Relaxed structures: Ga4AlP5

In Ga4AlP5, a fraction x of the Ga atoms was replaced by In. Every composition used one cell of 10 atoms with 4 of these sites, and the atoms and the lattice relaxed.

Ga4AlP5 (Imm2), relaxed in LDA (CP2K):
{"group": "Imm2", "cell": {"a": 3.826, "b": 19.122, "c": 5.406}, "sites": [["Al", "2b", 0, 0.5, 0.0006], ["Ga", "4d", 0, 0.1003, 0.0001], ["Ga", "4d", 0, 0.2998, 0.9998], ["P", "2a", 0, 0, 0.7504], ["P", "4d", 0, 0.2, 0.7495], ["P", "4d", 0, 0.3998, 0.7501]]}

InGa3AlP5 (Cm), relaxed in r2SCAN (our DFT code):
{"group": "Cm", "cell": {"a": 20.381, "b": 3.916, "c": 5.554, "beta": 105.79}, "sites": [["Al", "2a", 0.4974, 0, 0.4985], ["Ga", "2a", 0.0968, 0, 0.0961], ["Ga", "2a", 0.3033, 0, 0.3032], ["Ga", "2a", 0.4025, 0.5, 0.9042], ["In", "2a", 0.2001, 0.5, 0.7004], ["P", "2a", 0.0933, 0.5, 0.8517], ["P", "2a", 0.2, 0, 0.4174], ["P", "2a", 0.3067, 0.5, 0.0658], ["P", "2a", 0.4, 0, 0.6566], ["P", "2a", 0.5, 0.5, 0.2562]]}

InGa3AlP5 (Cm), relaxed in LDA (CP2K):
{"group": "Cm", "cell": {"a": 20.184, "b": 3.88, "c": 5.501, "beta": 105.79}, "sites": [["Al", "2a", 0.4973, 0, 0.4981], ["Ga", "2a", 0.0969, 0, 0.0964], ["Ga", "2a", 0.3033, 0, 0.3031], ["Ga", "2a", 0.4025, 0.5, 0.9037], ["In", "2a", 0.2001, 0.5, 0.7008], ["P", "2a", 0.0932, 0.5, 0.8517], ["P", "2a", 0.2, 0, 0.418], ["P", "2a", 0.3067, 0.5, 0.0656], ["P", "2a", 0.4, 0, 0.6565], ["P", "2a", 0.4999, 0.5, 0.2562]]}

In2Ga2AlP5 (Imm2), relaxed in r2SCAN (our DFT code):
{"group": "Imm2", "cell": {"a": 3.977, "b": 19.915, "c": 5.646}, "sites": [["Al", "2b", 0, 0.5, 0.9966], ["Ga", "4d", 0, 0.2988, 0.0027], ["In", "4d", 0, 0.1031, 0.0001], ["P", "2a", 0, 0, 0.2662], ["P", "4d", 0, 0.2065, 0.2669], ["P", "4d", 0, 0.3999, 0.2239]]}

In2Ga2AlP5 (Imm2), relaxed in PBEsol (our DFT code):
{"group": "Imm2", "cell": {"a": 3.965, "b": 19.859, "c": 5.622}, "sites": [["Al", "2b", 0, 0.5, 0.997], ["Ga", "4d", 0, 0.2988, 0.0022], ["In", "4d", 0, 0.1031, 0.0003], ["P", "2a", 0, 0, 0.2656], ["P", "4d", 0, 0.2064, 0.2667], ["P", "4d", 0, 0.3997, 0.2245]]}

In2Ga2AlP5 (Imm2), relaxed in LDA (CP2K):
{"group": "Imm2", "cell": {"a": 3.938, "b": 19.722, "c": 5.586}, "sites": [["Al", "2b", 0, 0.5, 0.0031], ["Ga", "4d", 0, 0.2989, 0.9978], ["In", "4d", 0, 0.1031, 0.9997], ["P", "2a", 0, 0, 0.7337], ["P", "4d", 0, 0.2064, 0.7334], ["P", "4d", 0, 0.3999, 0.7758]]}

In3GaAlP5 (Cm), relaxed in r2SCAN (our DFT code):
{"group": "Cm", "cell": {"a": 21.016, "b": 4.041, "c": 5.741, "beta": 105.82}, "sites": [["Al", "2a", 0.4976, 0, 0.4969], ["Ga", "2a", 0.3024, 0, 0.3037], ["In", "2a", 0.0992, 0, 0.0991], ["In", "2a", 0.201, 0.5, 0.7016], ["In", "2a", 0.3999, 0.5, 0.9006], ["P", "2a", 0.0936, 0.5, 0.8277], ["P", "2a", 0.2062, 0, 0.4411], ["P", "2a", 0.3003, 0.5, 0.0743], ["P", "2a", 0.4001, 0, 0.6312], ["P", "2a", 0.4997, 0.5, 0.2738]]}

In3GaAlP5 (Cm), relaxed in LDA (CP2K):
{"group": "Cm", "cell": {"a": 20.797, "b": 4.001, "c": 5.678, "beta": 105.81}, "sites": [["Al", "2a", 0.4975, 0, 0.4965], ["Ga", "2a", 0.3025, 0, 0.3033], ["In", "2a", 0.0993, 0, 0.0994], ["In", "2a", 0.2009, 0.5, 0.7017], ["In", "2a", 0.3999, 0.5, 0.9006], ["P", "2a", 0.0936, 0.5, 0.828], ["P", "2a", 0.2062, 0, 0.4413], ["P", "2a", 0.3003, 0.5, 0.074], ["P", "2a", 0.4001, 0, 0.6316], ["P", "2a", 0.4998, 0.5, 0.2737]]}
